Relaxed structures: MgCdZnS3

In MgCdZnS3, a fraction x of the S atoms was replaced by Se. Every composition used one cell of 12 atoms with 6 of these sites, and the atoms and the lattice relaxed.

MgCdZnS3 (Imm2), relaxed in PBEsol (VASP):
{"group": "Imm2", "cell": {"a": 3.954, "b": 3.959, "c": 16.932}, "sites": [["Cd", "2a", 0, 0, 0.0032], ["Mg", "2a", 0, 0, 0.3281], ["S", "2b", 0, 0.5, 0.0944], ["S", "2b", 0, 0.5, 0.4115], ["S", "2b", 0, 0.5, 0.7437], ["Zn", "2a", 0, 0, 0.669]]}

MgCdZnS3 (Imm2), relaxed in LDA (SIESTA):
{"group": "Imm2", "cell": {"a": 3.936, "b": 3.943, "c": 16.809}, "sites": [["Cd", "2a", 0, 0, 0.0033], ["Mg", "2a", 0, 0, 0.3286], ["S", "2b", 0, 0.5, 0.0936], ["S", "2b", 0, 0.5, 0.4125], ["S", "2b", 0, 0.5, 0.7437], ["Zn", "2a", 0, 0, 0.6683]]}

MgCdZnSeS2 (C2), relaxed in LDA (SIESTA):
{"group": "C2", "cell": {"a": 5.666, "b": 17.052, "c": 5.664, "beta": 90.14}, "sites": [["Cd", "4c", 0.2369, 0.753, 0.7495], ["Mg", "4c", 0.2425, 0.5756, 0.2378], ["S", "2a", 0, 0.6621, 0], ["S", "2a", 0, 0.9928, 0], ["S", "2b", 0, 0.4952, 0.5], ["S", "2b", 0, 0.8446, 0.5], ["Se", "2a", 0, 0.3452, 0], ["Se", "2b", 0, 0.1604, 0.5], ["Zn", "4c", 0.2423, 0.9212, 0.2622]]}

MgCdZnSe2S (C2), relaxed in LDA (SIESTA):
{"group": "C2", "cell": {"a": 5.76, "b": 17.342, "c": 5.748, "beta": 90.15}, "sites": [["Cd", "4c", 0.2442, 0.7438, 0.7633], ["Mg", "4c", 0.2437, 0.424, 0.7368], ["S", "2a", 0, 0.6546, 0], ["S", "2b", 0, 0.5088, 0.5], ["Se", "2a", 0, 0.0065, 0], ["Se", "2a", 0, 0.3389, 0], ["Se", "2b", 0, 0.1566, 0.5], ["Se", "2b", 0, 0.8351, 0.5], ["Zn", "4c", 0.2353, 0.5819, 0.2495]]}

Mg2Cd2Zn2Se5S (C2), relaxed in LDA (SIESTA):
{"group": "C2", "cell": {"a": 5.807, "b": 17.457, "c": 5.805, "beta": 90.12}, "sites": [["Cd", "4c", 0.2497, 0.753, 0.7545], ["Mg", "4c", 0.2434, 0.5758, 0.259], ["S", "2b", 0, 0.4937, 0.5], ["Se", "2a", 0, 0.3452, 0], ["Se", "2a", 0, 0.6607, 0], ["Se", "2a", 0, 0.9945, 0], ["Se", "2b", 0, 0.1627, 0.5], ["Se", "2b", 0, 0.8437, 0.5], ["Zn", "4c", 0.2429, 0.421, 0.7411]]}

MgCdZnSe3 (Imm2), relaxed in LDA (SIESTA):
{"group": "Imm2", "cell": {"a": 4.136, "b": 4.146, "c": 17.587}, "sites": [["Cd", "2b", 0, 0.5, 0.0032], ["Mg", "2b", 0, 0.5, 0.3291], ["Se", "2a", 0, 0, 0.0927], ["Se", "2a", 0, 0, 0.4131], ["Se", "2a", 0, 0, 0.7439], ["Zn", "2b", 0, 0.5, 0.668]]}
